Relaxed structures: Sc2InAlO6

One point defect at a time was put into Sc2InAlO6: O vacancy (site 2 of 2); In vacancy. The perfect cell has 40 atoms. Its lattice was held, and the atoms relaxed.

Sc2InAlO6 (R3), relaxed in r2SCAN (VASP):
{"group": "R3", "cell": {"a": 5.258, "c": 13.867}, "sites": [["Al", "3a", 0, 0, 0.3502], ["In", "3a", 0, 0, 0.6396], ["O", "9b", 0.0013, 0.3701, 0.0841], ["O", "9b", 0.0627, 0.69, 0.9219], ["Sc", "3a", 0, 0, 0.1381], ["Sc", "3a", 0, 0, 0.8541]]}

A neutral O vacancy (site 2 of 2) in Sc2InAlO6 (R3), 40-atom cell, relaxed in r2SCAN (VASP):
39
Lattice="0 6.0708 4.6223 -5.2575 -3.0354 4.6223 5.2575 -3.0354 4.6223" pbc="T T T"
Sc -0.03 -0.032 1.988
O -0.676 1.517 3.436
O -0.967 -1.351 3.465
O 1.661 -0.17 3.46
Al -2.616 -1.502 4.398
Al 2.623 -1.544 4.388
Al 0.012 3.044 4.371
In 0.007 0.006 4.983
O 3.406 -2.846 5.685
O -1.792 -2.73 5.723
O -4.121 -1.632 5.71
O 1.143 -1.6 5.743
O -1.974 -0.174 5.708
O 3.272 -0.198 5.74
O 0.869 1.781 5.712
O -1.437 2.898 5.706
O 0.65 4.371 5.683
Sc -2.611 1.522 6.644
Sc 2.675 1.558 6.611
Sc -0.003 -3.013 6.678
Sc 2.675 -1.603 7.283
Sc -2.647 -1.525 7.333
Sc 0.004 3.037 7.314
O 4.385 1.35 8.005
O 1.944 3.099 8.007
O -0.973 -4.367 8.13
O 1.657 -3.189 8.111
O -0.69 -1.476 8.12
O -3.579 0.162 8.084
O -0.95 1.357 8.097
O -3.289 3.055 8.088
Al -0.105 0.02 9.109
In 2.501 1.319 9.414
In -2.641 1.559 9.627
In 0.003 -3.022 9.66
O 0.853 -1.19 10.307
O -1.501 -0.06 10.349
O 0.575 1.364 10.392
Sc 0.024 0.044 12.003

A neutral O vacancy (site 2 of 2) in Sc2InAlO6 (R3), 40-atom cell, relaxed in PBEsol (GPAW):
39
Lattice="0 6.0564 4.6038 -5.245 -3.0282 4.6038 5.245 -3.0282 4.6038" pbc="T T T"
Sc -0.022 -0.031 1.987
O -0.95 -1.349 3.443
O 1.649 -0.157 3.436
O -0.685 1.501 3.413
Al 0.009 3.036 4.347
Al -2.61 -1.5 4.378
Al 2.615 -1.538 4.367
In 0.007 0.006 4.969
O 3.399 -2.846 5.676
O -1.788 -2.727 5.711
O -4.114 -1.626 5.698
O 1.137 -1.601 5.727
O -1.965 -0.172 5.697
O 3.258 -0.194 5.728
O 0.87 1.776 5.695
O -1.437 2.889 5.69
O 0.648 4.366 5.664
Sc -2.603 1.518 6.622
Sc 2.672 1.562 6.587
Sc -0.009 -3.005 6.661
Sc 2.669 -1.613 7.243
Sc -2.64 -1.519 7.301
Sc 0.004 3.031 7.278
O -3.558 0.162 8.042
O 4.362 1.356 7.957
O -3.288 3.036 8.047
O 1.934 3.081 7.961
O -0.957 -4.36 8.095
O 1.645 -3.169 8.074
O -0.697 -1.487 8.079
O -0.951 1.37 8.054
Al -0.084 0.023 9.054
In 2.495 1.322 9.387
In -0.002 -3.013 9.63
In -2.632 1.553 9.59
O 0.86 -1.192 10.272
O -1.496 -0.062 10.312
O 0.574 1.367 10.368
Sc 0.027 0.045 11.946

A neutral In vacancy in Sc2InAlO6 (R3), 40-atom cell, spin-polarized, relaxed in r2SCAN (VASP):
{"group": "R3", "cell": {"a": 10.515, "c": 13.867}, "sites": [["Al", "3a", 0, 0, 0.3519], ["Al", "9b", 0.0013, 0.5055, 0.3531], ["In", "9b", 0.0016, 0.4987, 0.6387], ["O", "9b", 0.0022, 0.8189, 0.0837], ["O", "9b", 0.0126, 0.1472, 0.257], ["O", "9b", 0.0128, 0.6509, 0.2575], ["O", "9b", 0.0204, 0.3528, 0.7512], ["O", "9b", 0.0207, 0.8431, 0.7559], ["O", "9b", 0.0281, 0.2244, 0.5897], ["O", "9b", 0.1663, 0.1449, 0.4199], ["O", "9b", 0.177, 0.4753, 0.5863], ["Sc", "3a", 0, 0, 0.1397], ["Sc", "3a", 0, 0, 0.8276], ["Sc", "9b", 0.0012, 0.5024, 0.134], ["Sc", "9b", 0.0014, 0.5024, 0.8536]]}

A neutral In vacancy in Sc2InAlO6 (R3), 40-atom cell, spin-polarized, relaxed in PBEsol (GPAW):
{"group": "R3", "cell": {"a": 10.49, "c": 13.811}, "sites": [["Al", "3a", 0, 0, 0.3518], ["Al", "9b", 0.0017, 0.5053, 0.3526], ["In", "9b", 0.002, 0.499, 0.6388], ["O", "9b", 0.0002, 0.3142, 0.0847], ["O", "9b", 0.0033, 0.8199, 0.0843], ["O", "9b", 0.012, 0.1472, 0.2564], ["O", "9b", 0.0122, 0.6506, 0.2565], ["O", "9b", 0.0188, 0.8423, 0.7562], ["O", "9b", 0.0276, 0.2255, 0.5884], ["O", "9b", 0.1674, 0.1461, 0.4205], ["O", "9b", 0.18, 0.4796, 0.5863], ["Sc", "3a", 0, 0, 0.1395], ["Sc", "3a", 0, 0, 0.8273], ["Sc", "9b", 0.0003, 0.5009, 0.8542], ["Sc", "9b", 0.0022, 0.5023, 0.1352]]}
